Relaxed structures: Ta4WTiC6

In Ta4WTiC6, one Ta atom in 16 (site 2 of 4) was replaced by Zr, Nb or Hf. All runs used one cell of 48 atoms, in which the atoms and the lattice relaxed.

Ta4WTiC6 (P3m1), relaxed in r2SCAN:
{"group": "P3m1", "cell": {"a": 3.13, "c": 15.316}, "sites": [["C", "1a", 0, 0, 0.2497], ["C", "1a", 0, 0, 0.7517], ["C", "1b", "1/3", "2/3", 0.4138], ["C", "1b", "1/3", "2/3", 0.9196], ["C", "1c", "2/3", "1/3", 0.0829], ["C", "1c", "2/3", "1/3", 0.5819], ["Ta", "1a", 0, 0, 0.4965], ["Ta", "1b", "1/3", "2/3", 0.1673], ["Ta", "1b", "1/3", "2/3", 0.6667], ["Ta", "1c", "2/3", "1/3", 0.8351], ["Ti", "1c", "2/3", "1/3", 0.3329], ["W", "1a", 0, 0, 0.002]]}

Ta4WTiC6 (P3m1), relaxed in PBEsol:
{"group": "P3m1", "cell": {"a": 3.114, "c": 15.231}, "sites": [["C", "1a", 0, 0, 0.2485], ["C", "1a", 0, 0, 0.7495], ["C", "1b", "1/3", "2/3", 0.4184], ["C", "1b", "1/3", "2/3", 0.9171], ["C", "1c", "2/3", "1/3", 0.08], ["C", "1c", "2/3", "1/3", 0.5868], ["Ta", "1a", 0, 0, 0.5038], ["Ta", "1b", "1/3", "2/3", 0.1648], ["Ta", "1c", "2/3", "1/3", 0.3335], ["Ta", "1c", "2/3", "1/3", 0.8322], ["Ti", "1b", "1/3", "2/3", 0.6673], ["W", "1a", 0, 0, 0.9981]]}

Zr substituting for Ta (site 2 of 4) in Ta4WTiC6 (P3m1), 1 in 16, relaxed in r2SCAN:
{"group": "P3m1", "cell": {"a": 6.276, "c": 15.338}, "sites": [["C", "1a", 0, 0, 0.2477], ["C", "1a", 0, 0, 0.7511], ["C", "1b", "1/3", "2/3", 0.0803], ["C", "1b", "1/3", "2/3", 0.5865], ["C", "1c", "2/3", "1/3", 0.4176], ["C", "1c", "2/3", "1/3", 0.9177], ["C", "3d", 0.0005, 0.5003, 0.7513], ["C", "3d", 0.1667, 0.3333, 0.9175], ["C", "3d", 0.1698, 0.3396, 0.4159], ["C", "3d", 0.3334, 0.1667, 0.08], ["C", "3d", 0.3412, 0.1706, 0.588], ["C", "3d", 0.5004, 0.0007, 0.2474], ["Ta", "1b", "1/3", "2/3", 0.3314], ["Ta", "1b", "1/3", "2/3", 0.8329], ["Ta", "1c", "2/3", "1/3", 0.1645], ["Ta", "3d", 0.1666, 0.3332, 0.1645], ["Ta", "3d", 0.333, 0.1665, 0.8331], ["Ta", "3d", 0.3339, 0.167, 0.3324], ["Ta", "3d", 0.5003, 0.0005, 0.5041], ["Ti", "1c", "2/3", "1/3", 0.669], ["Ti", "3d", 0.1672, 0.3344, 0.6679], ["W", "1a", 0, 0, 0.9981], ["W", "3d", 0.0013, 0.5006, 0.9979], ["Zr", "1a", 0, 0, 0.5032]]}

Zr substituting for Ta (site 2 of 4) in Ta4WTiC6 (P3m1), 1 in 16, relaxed in PBEsol:
{"group": "P3m1", "cell": {"a": 6.242, "c": 15.25}, "sites": [["C", "1a", 0, 0, 0.2479], ["C", "1a", 0, 0, 0.7503], ["C", "1b", "1/3", "2/3", 0.0798], ["C", "1b", "1/3", "2/3", 0.587], ["C", "1c", "2/3", "1/3", 0.418], ["C", "1c", "2/3", "1/3", 0.9175], ["C", "3d", 0.0005, 0.5002, 0.7505], ["C", "3d", 0.1667, 0.3334, 0.9174], ["C", "3d", 0.1696, 0.3392, 0.4163], ["C", "3d", 0.3333, 0.1667, 0.0797], ["C", "3d", 0.3407, 0.1703, 0.5885], ["C", "3d", 0.5003, 0.0007, 0.2475], ["Ta", "1b", "1/3", "2/3", 0.3315], ["Ta", "1b", "1/3", "2/3", 0.8324], ["Ta", "1c", "2/3", "1/3", 0.1643], ["Ta", "3d", 0.1666, 0.3333, 0.1642], ["Ta", "3d", 0.3331, 0.1666, 0.8325], ["Ta", "3d", 0.334, 0.167, 0.3328], ["Ta", "3d", 0.5002, 0.0005, 0.5042], ["Ti", "1c", "2/3", "1/3", 0.6692], ["Ti", "3d", 0.1672, 0.3344, 0.668], ["W", "1a", 0, 0, 0.9984], ["W", "3d", 0.0003, 0.5002, 0.9984], ["Zr", "1a", 0, 0, 0.5035]]}

Nb substituting for Ta (site 2 of 4) in Ta4WTiC6 (P3m1), 1 in 16, relaxed in r2SCAN (doubtful: the cells may differ in a second way, such as a distortion that only some of them made, so their differences needn't come from the stated change):
{"group": "P3m1", "cell": {"a": 6.261, "c": 15.34}, "sites": [["C", "1a", 0, 0, 0.2481], ["C", "1a", 0, 0, 0.7495], ["C", "1b", "1/3", "2/3", 0.087], ["C", "1b", "1/3", "2/3", 0.5864], ["C", "1c", "2/3", "1/3", 0.4181], ["C", "1c", "2/3", "1/3", 0.9208], ["C", "3d", 0.1647, 0.3295, 0.9151], ["C", "3d", 0.1677, 0.3353, 0.4178], ["C", "3d", 0.3347, 0.1674, 0.0787], ["C", "3d", 0.3355, 0.1678, 0.5865], ["C", "3d", 0.5006, 0.0011, 0.7502], ["C", "3d", 0.5013, 0.0026, 0.2488], ["Nb", "1a", 0, 0, 0.5032], ["Ta", "1b", "1/3", "2/3", 0.3336], ["Ta", "1b", "1/3", "2/3", 0.8302], ["Ta", "1c", "2/3", "1/3", 0.161], ["Ta", "3d", 0.0006, 0.5003, 0.5034], ["Ta", "3d", 0.1664, 0.3329, 0.1667], ["Ta", "3d", 0.3316, 0.1658, 0.3338], ["Ta", "3d", 0.3318, 0.1659, 0.833], ["Ti", "1c", "2/3", "1/3", 0.6674], ["Ti", "3d", 0.1663, 0.3327, 0.6665], ["W", "1a", 0, 0, 0.0033], ["W", "3d", 0.0296, 0.5148, 0.9965]]}

Nb substituting for Ta (site 2 of 4) in Ta4WTiC6 (P3m1), 1 in 16, relaxed in PBEsol:
{"group": "P3m1", "cell": {"a": 6.228, "c": 15.232}, "sites": [["C", "1a", 0, 0, 0.2485], ["C", "1a", 0, 0, 0.7494], ["C", "1b", "1/3", "2/3", 0.0803], ["C", "1b", "1/3", "2/3", 0.5868], ["C", "1c", "2/3", "1/3", 0.4184], ["C", "1c", "2/3", "1/3", 0.9173], ["C", "3d", 0.0001, 0.5, 0.7497], ["C", "3d", 0.1666, 0.3333, 0.917], ["C", "3d", 0.1674, 0.3349, 0.418], ["C", "3d", 0.3335, 0.1668, 0.0799], ["C", "3d", 0.3347, 0.1674, 0.5872], ["C", "3d", 0.5001, 0.0002, 0.2485], ["Nb", "1a", 0, 0, 0.5037], ["Ta", "1b", "1/3", "2/3", 0.3332], ["Ta", "1b", "1/3", "2/3", 0.8322], ["Ta", "1c", "2/3", "1/3", 0.1648], ["Ta", "3d", 0.1666, 0.3331, 0.1648], ["Ta", "3d", 0.3329, 0.1664, 0.3337], ["Ta", "3d", 0.333, 0.1665, 0.8323], ["Ta", "3d", 0.5, 0, 0.5038], ["Ti", "1c", "2/3", "1/3", 0.6673], ["Ti", "3d", 0.1665, 0.3329, 0.6671], ["W", "1a", 0, 0, 0.9981], ["W", "3d", 0.0014, 0.5007, 0.998]]}

Hf substituting for Ta (site 2 of 4) in Ta4WTiC6 (P3m1), 1 in 16, relaxed in r2SCAN:
{"group": "P3m1", "cell": {"a": 6.272, "c": 15.331}, "sites": [["C", "1a", 0, 0, 0.2478], ["C", "1a", 0, 0, 0.7509], ["C", "1b", "1/3", "2/3", 0.0802], ["C", "1b", "1/3", "2/3", 0.5865], ["C", "1c", "2/3", "1/3", 0.4177], ["C", "1c", "2/3", "1/3", 0.9175], ["C", "3d", 0.0003, 0.5002, 0.751], ["C", "3d", 0.1667, 0.3334, 0.9174], ["C", "3d", 0.1688, 0.3375, 0.4166], ["C", "3d", 0.3334, 0.1667, 0.0801], ["C", "3d", 0.3389, 0.1695, 0.5874], ["C", "3d", 0.5002, 0.0005, 0.2477], ["Hf", "1a", 0, 0, 0.5032], ["Ta", "1b", "1/3", "2/3", 0.3318], ["Ta", "1b", "1/3", "2/3", 0.8327], ["Ta", "1c", "2/3", "1/3", 0.1648], ["Ta", "3d", 0.1667, 0.3333, 0.1647], ["Ta", "3d", 0.3332, 0.1666, 0.8329], ["Ta", "3d", 0.3338, 0.1669, 0.3326], ["Ta", "3d", 0.5002, 0.0005, 0.504], ["Ti", "1c", "2/3", "1/3", 0.6687], ["Ti", "3d", 0.1671, 0.3342, 0.6677], ["W", "1a", 0, 0, 0.998], ["W", "3d", 0.0006, 0.5003, 0.9979]]}

Hf substituting for Ta (site 2 of 4) in Ta4WTiC6 (P3m1), 1 in 16, relaxed in PBEsol:
{"group": "P3m1", "cell": {"a": 6.238, "c": 15.244}, "sites": [["C", "1a", 0, 0, 0.248], ["C", "1a", 0, 0, 0.7502], ["C", "1b", "1/3", "2/3", 0.0798], ["C", "1b", "1/3", "2/3", 0.587], ["C", "1c", "2/3", "1/3", 0.418], ["C", "1c", "2/3", "1/3", 0.9174], ["C", "3d", 0.0003, 0.5002, 0.7502], ["C", "3d", 0.1667, 0.3334, 0.9173], ["C", "3d", 0.1687, 0.3374, 0.4169], ["C", "3d", 0.3333, 0.1667, 0.0798], ["C", "3d", 0.3387, 0.1693, 0.5879], ["C", "3d", 0.5002, 0.0004, 0.2478], ["Hf", "1a", 0, 0, 0.5035], ["Ta", "1b", "1/3", "2/3", 0.332], ["Ta", "1b", "1/3", "2/3", 0.8322], ["Ta", "1c", "2/3", "1/3", 0.1645], ["Ta", "3d", 0.1667, 0.3333, 0.1645], ["Ta", "3d", 0.3332, 0.1666, 0.8323], ["Ta", "3d", 0.3338, 0.1669, 0.3329], ["Ta", "3d", 0.5002, 0.0005, 0.5042], ["Ti", "1c", "2/3", "1/3", 0.6688], ["Ti", "3d", 0.1671, 0.3342, 0.6678], ["W", "1a", 0, 0, 0.9984], ["W", "3d", 0.0002, 0.5001, 0.9983]]}
